Tetragonal Ni18Al4GaSi from first principles

Ni18Al4GaSi was derived from Ni9Al2Si (P4/mmm) by replacing 50% of the Si by Ga in an ordered pattern.

How was it computed?
Structure relaxed by r2SCAN in the program VASP. Relaxed separately: PBEsol (VASP) and the machine-learned potential PET-OMat-S.

Computing times, on virtual CPUs of a shared Intel Xeon server
Method | k-points | One run
r2SCAN (VASP) | 6×6×6 | not given
PBEsol (VASP) | 6×6×6 | not given
TASK (VASP) | 6×6×6 | not given
PET-OMat-S | n/a | under 1 s on 1 CPU
PBEsol+DMFT (w2dynamics) | 8×8×8 | 33 min on 16 CPUs
One run is the wall time to compute the 24-atom cell from scratch, at fixed geometry with those k-points, plus any analysis of its bands, orbitals and charges, which differs between methods. DMFT's k-points and times are for primitive cells, which can have fewer atoms, and one run covers its bands and all the iterations of its loop.

r2SCAN tends to overstate a metal's moments. The spins were started parallel, and another order may lie lower.

What does the calculation predict?
Formation energy (eV/atom): r2SCAN gives −0.411, PBEsol gives −0.441, PET-OMat-S gives −0.411
Spin moment per atom (μB): r2SCAN gives 0.20, PBEsol gives 0.14
Volume per atom (Å³): r2SCAN gives 10.88, PBEsol gives 10.82, PET-OMat-S gives 11.17
Bulk modulus (GPa): PET-OMat-S gives 190

It has no band gap in r2SCAN, and the states at the Fermi level are mainly Ni d. Dynamical mean-field theory (PBEsol+DMFT in w2dynamics; U = 8.5 eV and J = 0.93 eV on Ni d) describes the paramagnet at 600 K. Such results depend on U and J. The paramagnet is a Fermi liquid. It has a mass enhancement of 1.6 and no large unscreened d moment.

What is known of its stability?
At 0 K, PET-OMat-S finds no imaginary vibration at the zone centre. Its r2SCAN energy of mixing from Ni9Al2Si and Ni9Al2Ga in the P4/mmm structure is −5 meV/atom.

Where are the atoms?
{"space_group": "I4/mmm (No. 139)", "abc_angstrom": [4.975, 4.975, 21.108], "angles": [90, 90, 90], "sites": [["Al", "4e", 0, 0, 0.166], ["Al", "4e", 0, 0, 0.3331], ["Ga", "2a", 0, 0, 0], ["Si", "2b", 0, 0, 0.5], ["Ni", "4c", 0, 0.5, 0], ["Ni", "8f", 0.25, 0.25, 0.25], ["Ni", "8g", 0, 0.5, 0.1659], ["Ni", "16m", 0.2529, 0.2529, 0.0821]]}